Relaxed structures: Ni3Al4

Films of Ni3Al4 were cut with (001) or (110) faces. Each has the bulk's composition, and bare surfaces. The in-plane lattice was held at the bulk's, and all atoms relaxed.

The (110) surface of Ni3Al4 (C2/m), 10.9 Å film, relaxed in PBEsol (VASP):
21
Lattice="4.742 -0.0002 0 -1.7269 5.7203 0 0 0 23.2657" pbc="T T F"
Al 2.919 0.425 7.025
Ni 0.74 3.683 7.317
Al 3.176 2.999 7.63
Ni 0.278 1.358 7.809
Ni 2.171 4.824 8.801
Al -0.309 5.268 8.918
Al 1.14 2.75 9.548
Al 3.707 1.12 10.017
Ni 0.817 4.756 10.91
Al 3.158 4.238 11.12
Ni 0 2.582 11.633
Al 1.584 0.926 12.146
Ni 3.925 0.408 12.355
Al 1.035 4.043 13.249
Al 3.602 2.414 13.718
Al -1.418 5.616 14.348
Ni 2.57 0.34 14.464
Ni -0.278 3.806 15.457
Al 1.566 2.164 15.636
Ni 4.001 1.481 15.948
Al 1.823 4.738 16.241
